Computed properties of Hf3ZrN2S2 (P3m1)

This crystal was built from Hf3ZrC2S2 (P3m1) by replacing C by N.

Our DFT code relaxed the cell in r2SCAN, with our DFT code's soft PAW datasets, plane waves to 500 eV, Gaussian smearing of 0.1 eV. A copy was also relaxed with PBEsol (our DFT code).

Computing times, on virtual CPUs of a shared AMD EPYC server
Method | k-points | One run
r2SCAN (our DFT code) | 13×13×3 | 82 s on 1 CPU
PBEsol (our DFT code) | 13×13×3 | 55 s on 1 CPU
LAK (VASP) | 13×13×3 | not given
HSE06 (our DFT code) | 11×11×3 | 1.7 min on 6 CPUs
HISS (our DFT code) | 11×11×3 | 78 s on 6 CPUs
One run is the wall time to compute the 8-atom cell from scratch, at fixed geometry with those k-points, plus any analysis of its bands, orbitals and charges, which differs between methods.

The formation energy's elemental references include the S8 molecule. The resistivity is only the part that phonons cause in a perfect, ordered crystal, by the Boltzmann equation with harmonic phonons and no thermal expansion. In tests, half of 74 compounds measured 1.1 to 2 times r2SCAN's value, or 1.2 to 2.1 times PBEsol's, in part from their defects. A quarter measured more, carbides often several times as much, and a few about a third less than was computed. Spin-orbit coupling is left out, and can matter with Hf: in tests with Ta, W, Re, Ir and Pt, leaving it out put the resistivity 4 to 36% low. The mean over directions is the inverse of the mean conductivity, and is near a polycrystal's value.

Property | r2SCAN | PBEsol
Formation energy (eV/atom) | −1.708 | −1.708
Volume per atom (Å³) | 14.53 | 14.15
Resistivity from phonons at 300 K (mean over directions), in μΩ cm | 33.4 | 23.5
Bulk modulus (GPa) | n/a | 196

It has no band gap in r2SCAN, and the states at the Fermi level are mainly Hf d and Zr d. It has none in HSE06 or HISS either.

At 0 K, r2SCAN finds no imaginary vibration in a supercell of 256 atoms.

The crystal is trigonal (P3m1). Its primitive cell in fractional coordinates:
a, b, c = 3.362, 3.362, 11.873 Å; α, β, γ = 90°, 90°, 120°
N 0.6667 0.3333 0.3981
N 0.6667 0.3333 0.9063
S 0 0 0.6443
S 0.3333 0.6667 0.1497
Zr 0.3333 0.6667 0.7998
Hf 0 0 0.9965
Hf 0 0 0.3013
Hf 0.3333 0.6667 0.4955